Relaxed structures: TaMoC2

A uniaxial stress strained TaMoC2 along [110]. Positive strain is tensile. Indices refer to the conventional cell of the ordered crystal (P4/mmm). On the cubic axes of the simpler crystal in which Mo and Ta aren't told apart, [110] is of the type <100>. The atoms and the rest of the lattice relaxed, so that the only stress is the imposed one.

TaMoC2 (P4/mmm), -2% uniaxial strain along [110], relaxed in PBE:
{"group": "Cmmm", "cell": {"a": 4.335, "b": 4.441, "c": 4.44}, "sites": [["C", "2b", 0, 0.5, 0], ["C", "2d", 0, 0, 0.5], ["Mo", "2c", 0, 0.5, 0.5], ["Ta", "2a", 0, 0, 0]]}

TaMoC2 (P4/mmm), -1% uniaxial strain along [110], relaxed in PBE:
{"group": "Cmmm", "cell": {"a": 4.379, "b": 4.432, "c": 4.432}, "sites": [["C", "2b", 0, 0.5, 0], ["C", "2d", 0, 0, 0.5], ["Mo", "2c", 0, 0.5, 0.5], ["Ta", "2a", 0, 0, 0]]}

TaMoC2 (P4/mmm), +1% uniaxial strain along [110], relaxed in PBE:
{"group": "Cmmm", "cell": {"a": 4.415, "b": 4.468, "c": 4.418}, "sites": [["C", "2b", 0, 0.5, 0], ["C", "2d", 0, 0, 0.5], ["Mo", "2c", 0, 0.5, 0.5], ["Ta", "2a", 0, 0, 0]]}

TaMoC2 (P4/mmm), +2% uniaxial strain along [110], relaxed in PBE:
{"group": "Cmmm", "cell": {"a": 4.406, "b": 4.512, "c": 4.412}, "sites": [["C", "2b", 0, 0.5, 0], ["C", "2d", 0, 0, 0.5], ["Mo", "2c", 0, 0.5, 0.5], ["Ta", "2a", 0, 0, 0]]}

TaMoC2 (P4/mmm), +2% uniaxial strain along [110], other dimensions held, relaxed in PBE:
{"group": "Cmmm", "cell": {"a": 4.424, "b": 4.512, "c": 4.425}, "sites": [["C", "2b", 0, 0.5, 0], ["C", "2d", 0, 0, 0.5], ["Mo", "2c", 0, 0.5, 0.5], ["Ta", "2a", 0, 0, 0]]}
